Relaxed structures: Pd3Cu

Biaxial strain was applied to Pd3Cu in the (001) plane. Positive strain is tensile. Indices refer to the conventional cell of the ordered crystal (Cmmm). On the cubic axes of the simpler crystal in which Pd and Cu aren't told apart, (001) is of the type {110}. The atoms and the rest of the lattice relaxed, so that the only stress is the imposed one.

Pd3Cu (Cmmm), -1.6% biaxial strain in the (001) plane, relaxed in PBEsol (GPAW):
{"group": "Cmmm", "cell": {"a": 5.281, "b": 7.542, "c": 2.753}, "sites": [["Cu", "2d", 0, 0, 0.5], ["Pd", "2c", 0, 0.5, 0.5], ["Pd", "4e", 0.25, 0.25, 0]]}

Pd3Cu (Cmmm), -0.8% biaxial strain in the (001) plane, relaxed in PBEsol (GPAW):
{"group": "Cmmm", "cell": {"a": 5.324, "b": 7.603, "c": 2.727}, "sites": [["Cu", "2d", 0, 0, 0.5], ["Pd", "2c", 0, 0.5, 0.5], ["Pd", "4e", 0.25, 0.25, 0]]}

Pd3Cu (Cmmm), +0.8% biaxial strain in the (001) plane, relaxed in PBEsol (GPAW):
{"group": "Cmmm", "cell": {"a": 5.41, "b": 7.726, "c": 2.687}, "sites": [["Cu", "2d", 0, 0, 0.5], ["Pd", "2c", 0, 0.5, 0.5], ["Pd", "4e", 0.25, 0.25, 0]]}

Pd3Cu (Cmmm), +1.6% biaxial strain in the (001) plane, relaxed in PBEsol (GPAW):
{"group": "Cmmm", "cell": {"a": 5.453, "b": 7.787, "c": 2.67}, "sites": [["Cu", "2d", 0, 0, 0.5], ["Pd", "2c", 0, 0.5, 0.5], ["Pd", "4e", 0.25, 0.25, 0]]}

Pd3Cu (Cmmm), +1.6% biaxial strain in the (001) plane, other dimensions held, relaxed in PBEsol (GPAW):
{"group": "Cmmm", "cell": {"a": 5.453, "b": 7.787, "c": 2.706}, "sites": [["Cu", "2d", 0, 0, 0.5], ["Pd", "2c", 0, 0.5, 0.5], ["Pd", "4e", 0.25, 0.25, 0]]}
